Relaxed structures: As2Se3

Biaxial strain was applied to As2Se3 in the (010) plane. Positive strain is tensile. The atoms and the rest of the lattice relaxed, so that the only stress is the imposed one.

As2Se3 (P21/c), +0.75% biaxial strain in the (010) plane, relaxed in r2SCAN+D3(BJ):
{"group": "P2_1/c", "cell": {"a": 4.374, "b": 9.963, "c": 12.88, "beta": 109.3}, "sites": [["As", "4e", 0.1113, 0.6765, 0.9887], ["As", "4e", 0.3806, 0.6964, 0.2651], ["Se", "4e", 0.1264, 0.1187, 0.098], ["Se", "4e", 0.3202, 0.5926, 0.8477], ["Se", "4e", 0.4426, 0.2024, 0.8778]]}

As2Se3 (P21/c), +0.75% biaxial strain in the (010) plane, relaxed in rVV10:
{"group": "P2_1/c", "cell": {"a": 4.343, "b": 9.952, "c": 13.176, "beta": 108.73}, "sites": [["As", "4e", 0.0999, 0.6742, 0.987], ["As", "4e", 0.3675, 0.6931, 0.2633], ["Se", "4e", 0.1268, 0.1131, 0.0987], ["Se", "4e", 0.3188, 0.5879, 0.845], ["Se", "4e", 0.4378, 0.2033, 0.8791]]}

As2Se3 (P21/c), +1.5% biaxial strain in the (010) plane, relaxed in r2SCAN+D3(BJ):
{"group": "P2_1/c", "cell": {"a": 4.406, "b": 9.929, "c": 12.976, "beta": 109.3}, "sites": [["As", "4e", 0.1156, 0.6771, 0.9884], ["As", "4e", 0.3869, 0.6958, 0.2656], ["Se", "4e", 0.1226, 0.118, 0.0986], ["Se", "4e", 0.325, 0.5932, 0.8487], ["Se", "4e", 0.4422, 0.2023, 0.8775]]}

As2Se3 (P21/c), +1.5% biaxial strain in the (010) plane, relaxed in rVV10:
{"group": "P2_1/c", "cell": {"a": 4.375, "b": 9.908, "c": 13.274, "beta": 108.73}, "sites": [["As", "4e", 0.105, 0.6748, 0.987], ["As", "4e", 0.3746, 0.6924, 0.264], ["Se", "4e", 0.1224, 0.1121, 0.0991], ["Se", "4e", 0.324, 0.5884, 0.8461], ["Se", "4e", 0.4365, 0.2034, 0.8785]]}

As2Se3 (P21/c), +2.25% biaxial strain in the (010) plane, relaxed in r2SCAN+D3(BJ):
{"group": "P2_1/c", "cell": {"a": 4.439, "b": 9.895, "c": 13.072, "beta": 109.3}, "sites": [["As", "4e", 0.1194, 0.6778, 0.9881], ["As", "4e", 0.3927, 0.6951, 0.2662], ["Se", "4e", 0.1191, 0.1172, 0.0992], ["Se", "4e", 0.3296, 0.5939, 0.8497], ["Se", "4e", 0.4423, 0.2023, 0.8771]]}

As2Se3 (P21/c), +2.25% biaxial strain in the (010) plane, relaxed in rVV10:
{"group": "P2_1/c", "cell": {"a": 4.408, "b": 9.863, "c": 13.372, "beta": 108.73}, "sites": [["As", "4e", 0.1087, 0.6755, 0.9868], ["As", "4e", 0.3803, 0.6915, 0.2648], ["Se", "4e", 0.1193, 0.111, 0.0995], ["Se", "4e", 0.3281, 0.5889, 0.8472], ["Se", "4e", 0.4365, 0.2035, 0.8778]]}

As2Se3 (P21/c), +2.25% biaxial strain in the (010) plane, other dimensions held, relaxed in r2SCAN+D3(BJ):
{"group": "P2_1/c", "cell": {"a": 4.439, "b": 9.996, "c": 13.072, "beta": 109.3}, "sites": [["As", "4e", 0.1191, 0.6784, 0.9879], ["As", "4e", 0.3928, 0.6957, 0.2661], ["Se", "4e", 0.1192, 0.1184, 0.0991], ["Se", "4e", 0.3293, 0.5954, 0.8494], ["Se", "4e", 0.4426, 0.2028, 0.8773]]}

As2Se3 (P21/c), +2.25% biaxial strain in the (010) plane, other dimensions held, relaxed in rVV10:
{"group": "P2_1/c", "cell": {"a": 4.408, "b": 10.003, "c": 13.372, "beta": 108.73}, "sites": [["As", "4e", 0.106, 0.676, 0.9858], ["As", "4e", 0.3786, 0.6919, 0.2642], ["Se", "4e", 0.1211, 0.1128, 0.0996], ["Se", "4e", 0.3252, 0.5912, 0.846], ["Se", "4e", 0.439, 0.205, 0.8787]]}
